Relaxed structures: Si2N2O

In Si2N2O, one Si atom in 12 was replaced by Ga or Sb. All runs used one cell of 30 atoms, in which the atoms and the lattice relaxed.

Ga substituting for Si in Si2N2O (Cmc21), 1 in 12, spin-polarized, relaxed in PBEsol (VASP):
30
Lattice="-4.5189 -4.9196 -2.7717 4.4983 -4.9031 -2.7676 -0.0064 -4.9209 5.556" pbc="T T T"
O -0.03 -8.471 -4.43
N 2.504 -5.501 -2.057
N -2.559 -5.471 -2.034
Si -2.931 -3.781 -1.926
Si 2.892 -3.812 -1.923
O 0.128 -10.821 -1.275
O -0.034 -6.116 -1.252
Ga -1.594 -11.175 -0.85
Si 1.633 -11.138 -0.836
Si -1.602 -6.258 -0.822
Si 1.544 -6.257 -0.831
N -2.054 -7.929 -0.652
N 1.986 -7.94 -0.654
N -2.033 -3.019 -0.659
N 2.019 -2.984 -0.664
N 1.849 -5.423 0.627
N 1.987 -10.409 0.703
N -1.861 -5.483 0.714
N -2.04 -10.345 0.793
Si 1.571 -8.736 0.844
Si -1.588 -3.778 0.847
Si 1.562 -3.763 0.832
Si -1.625 -8.702 0.858
O -0.022 -8.471 1.095
O -0.017 -3.428 1.107
Si 2.885 -11.163 1.977
Si -2.935 -11.148 1.991
N 2.476 -8.063 2.118
N -2.488 -7.919 2.138
O -0.017 -6.063 4.46

Sb substituting for Si in Si2N2O (Cmc21), 1 in 12, spin-polarized, relaxed in PBEsol (VASP):
30
Lattice="-4.6521 -4.9977 -2.7593 4.4349 -4.8042 -2.7483 -0.0987 -4.9328 5.5636" pbc="T T T"
O -0.249 -8.43 -4.464
N -2.691 -5.495 -2.039
N 2.456 -5.507 -1.984
Si -3.059 -3.804 -1.925
Si 2.803 -3.817 -1.853
O 0.122 -10.318 -1.268
O -0.147 -6.139 -1.301
Sb -1.607 -11.325 -0.935
Si 1.54 -11.03 -0.811
Si -1.713 -6.296 -0.839
Si 1.411 -6.25 -0.823
N -2.116 -3.075 -0.652
N -2.233 -7.954 -0.642
N 1.858 -7.915 -0.57
N 1.967 -2.956 -0.613
N -1.848 -5.541 0.727
N 1.683 -5.39 0.656
N -2.252 -10.409 0.784
N 1.816 -10.399 0.762
Si 1.327 -8.754 0.876
Si -1.855 -8.739 0.864
Si -1.66 -3.821 0.864
Si 1.472 -3.693 0.864
O -0.263 -8.504 1.12
O -0.108 -3.384 1.147
Si -3.175 -11.213 2.009
Si 2.718 -11.146 2.029
N -2.757 -7.949 2.119
N 2.113 -8.105 2.244
O -0.13 -6.08 4.465
